NbIrAl2 (I-4m2)

NbIrAl2 was built from NbNiAl2 (I-4m2; itself made from NbAl3 by substitution) by replacing Ni by Ir.

PBEsol: plane-wave DFT (VASP), gave the structure
MACE-MPA-0: machine-learned potential, relaxed for itself
r2SCAN: meta-GGA DFT (our DFT code), relaxed for itself
revPBE: plane-wave DFT (our DFT code), relaxed for itself

Computing times, on virtual CPUs of a shared Intel Xeon (Granite Rapids) server
Method | k-points | One run
PBEsol (VASP) | 10×10×10 | not given
revPBE (our DFT code) | 10×10×10 | 1.8 min on 1 CPU
r2SCAN (our DFT code) | 10×10×10 | 21 s on 1 CPU
MACE-MPA-0 | n/a | under 1 s on 1 CPU
One run is the wall time to compute the 4-atom cell from scratch, at fixed geometry with those k-points, plus any analysis of its bands, orbitals and charges, which differs between methods.

The density of states is a broadened average over interpolated bands, and can be 20% or more from the value at the Fermi level itself. The Fermi velocity is from interpolated bands, which at times puts it 10 to 20% too low.

data_NbIrAl2
_symmetry_space_group_name_H-M 'I-4m2'
_symmetry_Int_Tables_number 119
_cell_length_a 3.846
_cell_length_b 3.846
_cell_length_c 8.173
_cell_angle_alpha 90
_cell_angle_beta 90
_cell_angle_gamma 90
loop_
_atom_site_label
_atom_site_fract_x
_atom_site_fract_y
_atom_site_fract_z
Al1 0 0 0.5
Al2 0 0.5 0.25
Ir1 0.5 0 0.25
Nb1 0 0 0

Property | Method and value
Formation energy (eV/atom) | PBEsol gives −0.473, MACE-MPA-0 gives −0.488, r2SCAN gives −0.529, revPBE gives −0.476
Volume per atom (Å³) | PBEsol gives 15.12, MACE-MPA-0 gives 15.46, r2SCAN gives 15.29, revPBE gives 15.71
Bulk modulus (GPa) | MACE-MPA-0 gives 181
Density of states at E_F (states/eV per atom) | PBEsol gives 0.64, r2SCAN gives 0.57, revPBE gives 0.65
Mean Fermi velocity (10⁵ m/s) | PBEsol gives 3.2, r2SCAN gives 3.5, revPBE gives 3.2

It has no band gap in PBEsol, and the states at the Fermi level are mainly Nb d and Ir d.

At 0 K, MACE-MPA-0 finds no imaginary vibration in a supercell of 32 atoms.